Relaxed structures: WMoO6

In a sheet of WMoO6, one W atom in 4 was replaced by Nb or Ta. All runs used one cell of 32 atoms, in which the atoms and the in-plane lattice relaxed.

A sheet of WMoO6, relaxed in PBEsol (GPAW):
32
Lattice="3.7503 7.4523 0 -7.5005 0 0 0 0 19.3549" pbc="T T F"
O -3.75 1.863 6.516
O 0 1.863 6.516
O -3.75 5.589 6.516
O 0 5.589 6.516
Mo -3.75 1.863 8.176
Mo 0 1.863 8.176
Mo -3.75 5.589 8.176
Mo 0 5.589 8.176
O -5.625 1.863 8.453
O -1.875 1.863 8.453
O -1.875 5.589 8.453
O 1.875 5.589 8.453
O -3.75 0 8.691
O 0 0 8.691
O -3.75 3.726 8.691
O 0 3.726 8.691
O -3.75 1.863 10.646
O 0 1.863 10.646
O -3.75 5.589 10.646
O 0 5.589 10.646
O -5.625 0 10.864
O -1.875 0 10.864
O -1.875 3.726 10.864
O 1.875 3.726 10.864
W -3.75 0 11.16
W 0 0 11.16
W -3.75 3.726 11.16
W 0 3.726 11.16
O -3.75 0 12.843
O 0 0 12.843
O -3.75 3.726 12.843
O 0 3.726 12.843

Nb substituting for W in a sheet of WMoO6, 1 in 4, spin-polarized, relaxed in PBEsol (GPAW):
32
Lattice="3.7589 7.4771 0 -7.5179 0 0 0 0 19.3549" pbc="T T F"
O -3.759 1.867 6.513
O 0 1.937 6.515
O -3.759 5.54 6.515
O 0 5.61 6.513
Mo -3.759 1.868 8.172
Mo 0 1.873 8.174
Mo -3.759 5.604 8.174
Mo 0 5.61 8.172
O -5.64 1.872 8.451
O -1.878 1.872 8.451
O -1.881 5.605 8.451
O 1.881 5.605 8.451
O 0 0 8.571
O -3.759 0 8.665
O -3.759 3.718 8.677
O 0 3.759 8.677
O 0 1.913 10.602
O -3.759 5.564 10.602
O -3.759 1.879 10.673
O 0 5.599 10.673
O -5.593 0 10.83
O -1.925 0 10.83
O -1.879 3.739 10.86
O 1.879 3.739 10.86
W -3.759 0 11.209
Nb 0 0 11.247
W 0 3.722 11.173
W -3.759 3.755 11.173
O -3.759 0 12.892
O 0 0 12.924
O 0 3.688 12.854
O -3.759 3.789 12.854

Ta substituting for W in a sheet of WMoO6, 1 in 4, spin-polarized, relaxed in PBEsol (GPAW):
32
Lattice="3.7686 7.4741 0 -7.5373 0 0 0 0 19.3549" pbc="T T F"
O -3.769 1.836 6.515
O 0 1.883 6.52
O -3.769 5.591 6.52
O 0 5.638 6.515
Mo -3.769 1.862 8.174
Mo 0 1.872 8.18
Mo -3.769 5.602 8.18
Mo 0 5.612 8.174
O -5.653 1.866 8.443
O -1.884 1.866 8.443
O -1.885 5.608 8.443
O 1.885 5.608 8.443
O -3.769 0 8.707
O 0 0 8.658
O -3.769 3.72 8.661
O 0 3.754 8.661
O 0 1.914 10.588
O -3.769 5.56 10.588
O -3.769 1.874 10.663
O 0 5.6 10.663
O -5.611 0 10.866
O -1.926 0 10.866
O -1.884 3.737 10.865
O 1.884 3.737 10.865
W -3.769 0 11.196
Ta 0 0 11.169
W -3.769 3.744 11.165
W 0 3.73 11.165
O 0 3.698 12.845
O -3.769 3.776 12.845
O -3.769 0 12.88
O 0 0 12.928
